HfZrNb2O8 (I-42m)

This crystal was modelled from ZrTiO4 (P-4m2; itself made from ZrO2 by substitution) by replacing Ti by Nb, then replacing 50% of the Zr by Hf in an ordered pattern.

The geometry is from PBEsol (Quantum ESPRESSO, 45 Ry cutoff) under symmetry constraints. Values from the machine-learned potential MACE-MPA-0 follow a separate relaxation.

Computing times, on virtual CPUs of a shared server
Method | k-points | One run
PBEsol (Quantum ESPRESSO) | 7×7×7 | 2.4 min on 4 CPUs
MACE-MPA-0 | n/a | under 1 s on 1 CPU
One run is the wall time to compute the 12-atom cell from scratch, at fixed geometry with those k-points, plus any analysis of its bands, orbitals and charges, which differs between methods.

The density of states is a broadened average over interpolated bands, and can be 20% or more from the value at the Fermi level itself. The orbitals' densities at the program's own Fermi level add up to more than the PBEsol density of states. Two such values in three are over 10% too low, and some by half.

data_HfZrNb2O8
_symmetry_space_group_name_H-M 'I-42m'
_symmetry_Int_Tables_number 121
_cell_length_a 5.023
_cell_length_b 5.023
_cell_length_c 10.104
_cell_angle_alpha 90
_cell_angle_beta 90
_cell_angle_gamma 90
loop_
_atom_site_label
_atom_site_fract_x
_atom_site_fract_y
_atom_site_fract_z
O1 0.2502 0.2502 0.3494
O2 0.2486 0.2486 0.1046
Nb1 0 0.5 0.25
Hf1 0 0 0
Zr1 0 0 0.5

At 0 K, MACE-MPA-0 finds it unstable against strain.

Property | PBEsol | MACE-MPA-0
Formation energy (eV/atom) | −2.984 | −3.005
Volume per atom (Å³) | 10.62 | 11.18
Density of states within 0.4 eV of E_F (states/eV per atom) | 0.51 | n/a

It has no band gap in PBEsol, and the states at the Fermi level are mainly Nb d.